Relaxed structures: CrFeIr2

One point defect at a time was put into CrFeIr2: Cr vacancy; Ir-on-Cr antisite; C interstitial. The perfect cell has 32 atoms. Its lattice was held, and the atoms relaxed.

A neutral Cr vacancy in CrFeIr2 (Pmm2), 32-atom cell, spin-polarized, relaxed in r2SCAN (doubtful):
{"group": "Imm2", "cell": {"a": 8.261, "b": 10.616, "c": 9.095}, "sites": [["Cr", "2a", 0, 0, 0.4916], ["Cr", "2b", 0, 0.5, 0.4921], ["Cr", "2b", 0, 0.5, 0.9959], ["Cr", "4d", 0, 0.2489, 0.9928], ["Cr", "4d", 0, 0.2492, 0.4912], ["Fe", "4c", 0.2406, 0, 0.1594], ["Fe", "4c", 0.2443, 0.5, 0.1615], ["Fe", "8e", 0.2444, 0.2459, 0.6616], ["Ir", "4d", 0, 0.123, 0.7366], ["Ir", "4d", 0, 0.1259, 0.2321], ["Ir", "4d", 0, 0.3745, 0.2402], ["Ir", "4d", 0, 0.3759, 0.735], ["Ir", "8e", 0.2443, 0.1222, 0.9227], ["Ir", "8e", 0.2493, 0.3752, 0.9165]]}

A neutral Cr vacancy in CrFeIr2 (Pmm2), 32-atom cell, spin-polarized, relaxed in PBEsol (doubtful):
{"group": "Imm2", "cell": {"a": 8.24, "b": 10.577, "c": 9.052}, "sites": [["Cr", "2a", 0, 0, 0.4994], ["Cr", "2b", 0, 0.5, 0.4984], ["Cr", "2b", 0, 0.5, 0.9999], ["Cr", "4d", 0, 0.2465, 0.4968], ["Cr", "4d", 0, 0.2504, 0.9968], ["Fe", "4c", 0.2488, 0.5, 0.6576], ["Fe", "4c", 0.2498, 0.5, 0.1619], ["Fe", "8e", 0.25, 0.2498, 0.1595], ["Ir", "4d", 0, 0.1237, 0.2318], ["Ir", "4d", 0, 0.1247, 0.7374], ["Ir", "4d", 0, 0.375, 0.2372], ["Ir", "4d", 0, 0.3751, 0.7354], ["Ir", "8e", 0.2493, 0.124, 0.9178], ["Ir", "8e", 0.2499, 0.1243, 0.416]]}

A neutral Ir-on-Cr antisite in CrFeIr2 (Pmm2), 32-atom cell, spin-polarized, relaxed in r2SCAN (doubtful):
{"group": "Imm2", "cell": {"a": 8.261, "b": 10.616, "c": 9.095}, "sites": [["Cr", "2a", 0, 0, 0.4941], ["Cr", "2b", 0, 0.5, 0.4949], ["Cr", "2b", 0, 0.5, 0.9947], ["Cr", "4d", 0, 0.246, 0.9934], ["Cr", "4d", 0, 0.2498, 0.4943], ["Fe", "4c", 0.2483, 0.5, 0.6613], ["Fe", "4c", 0.2493, 0.5, 0.1599], ["Fe", "8e", 0.2496, 0.2517, 0.6601], ["Ir", "2a", 0, 0, 0.9955], ["Ir", "4d", 0, 0.1248, 0.2439], ["Ir", "4d", 0, 0.1255, 0.7355], ["Ir", "4d", 0, 0.3741, 0.2341], ["Ir", "4d", 0, 0.3751, 0.7379], ["Ir", "8e", 0.2447, 0.3748, 0.4152], ["Ir", "8e", 0.248, 0.3747, 0.9199]]}

A neutral Ir-on-Cr antisite in CrFeIr2 (Pmm2), 32-atom cell, spin-polarized, relaxed in PBEsol (doubtful):
{"group": "Imm2", "cell": {"a": 8.24, "b": 10.577, "c": 9.052}, "sites": [["Cr", "2a", 0, 0, 0.4998], ["Cr", "2b", 0, 0.5, 0.4987], ["Cr", "2b", 0, 0.5, 0.9996], ["Cr", "4d", 0, 0.2497, 0.4989], ["Cr", "4d", 0, 0.2497, 0.9991], ["Fe", "4c", 0.2474, 0.5, 0.6613], ["Fe", "4c", 0.249, 0.5, 0.1585], ["Fe", "8e", 0.2499, 0.2498, 0.6595], ["Ir", "2a", 0, 0, 0.997], ["Ir", "4d", 0, 0.1256, 0.7336], ["Ir", "4d", 0, 0.1257, 0.241], ["Ir", "4d", 0, 0.3745, 0.2332], ["Ir", "4d", 0, 0.3751, 0.7366], ["Ir", "8e", 0.2452, 0.3737, 0.4129], ["Ir", "8e", 0.249, 0.3751, 0.9179]]}

A neutral C interstitial in CrFeIr2 (Pmm2), 32-atom cell, spin-polarized, relaxed in r2SCAN (doubtful):
33
Lattice="5.3082 4.1304 4.5476 -5.3082 4.1304 -4.5476 -5.3082 -4.1304 4.5476" pbc="T T T"
Ir -3.941 4.098 -2.356
Ir -6.585 2.028 -0.725
Ir -1.297 2.028 -0.725
Ir -3.941 2.091 -0.656
Ir -1.293 6.183 -0.724
Cr -5.289 4.103 -0.025
Cr -2.593 4.103 -0.025
Fe -7.873 1.99 1.506
Fe -5.283 2.033 1.487
Fe -2.599 2.033 1.487
Fe -0.009 1.99 1.506
Fe -2.599 6.16 1.472
Fe 0.047 6.179 1.485
Ir -3.941 -0.013 2.139
Ir -3.941 4.054 2.128
Ir -6.591 -0.043 2.194
Ir -1.291 -0.043 2.194
Ir -1.29 4.102 2.182
Ir 1.367 4.18 2.336
Ir -3.941 -2.164 3.656
Ir -3.941 2.03 3.807
Ir -1.281 2.052 3.823
Ir 1.367 2.008 3.862
Cr -5.316 0.006 4.48
Cr -2.566 0.006 4.48
Cr -5.27 4.085 4.512
Cr -2.612 4.085 4.512
Cr 0.044 4.106 4.524
Cr 2.69 4.106 4.524
C -3.941 -1.085 5.287
Fe -2.62 2.048 6.032
Fe 0.025 2.03 6.02
Ir -1.283 -0.028 6.73

A neutral C interstitial in CrFeIr2 (Pmm2), 32-atom cell, spin-polarized, relaxed in PBEsol (doubtful):
33
Lattice="5.2883 4.12 4.526 -5.2883 4.12 -4.526 -5.2883 -4.12 4.526" pbc="T T T"
Ir -3.926 4.088 -2.368
Ir -1.286 6.167 -0.756
Ir -6.551 2.025 -0.748
Ir -1.301 2.025 -0.748
Ir -3.926 2.083 -0.681
Cr -5.268 4.097 0.012
Cr -2.585 4.097 0.012
Fe -7.807 2.007 1.518
Fe -5.279 2.026 1.462
Fe -2.573 2.026 1.462
Fe -0.046 2.007 1.518
Fe -2.614 6.145 1.456
Fe 0.036 6.17 1.472
Ir -3.926 -0.005 2.12
Ir -3.926 4.039 2.109
Ir -6.564 -0.049 2.17
Ir -1.289 -0.049 2.17
Ir -1.296 4.111 2.159
Ir 1.362 4.175 2.293
Ir -3.926 -2.165 3.617
Ir -3.926 2.028 3.781
Ir -1.278 2.047 3.77
Ir 1.362 2.015 3.821
Cr -5.294 0 4.507
Cr -2.558 0 4.507
Cr -5.258 4.072 4.534
Cr -2.594 4.072 4.534
Cr 0.041 4.093 4.54
Cr 2.683 4.093 4.54
C -3.926 -1.169 5.288
Fe 0.05 2.025 5.982
Fe -2.6 2.05 5.998
Ir -1.268 -0.009 6.685
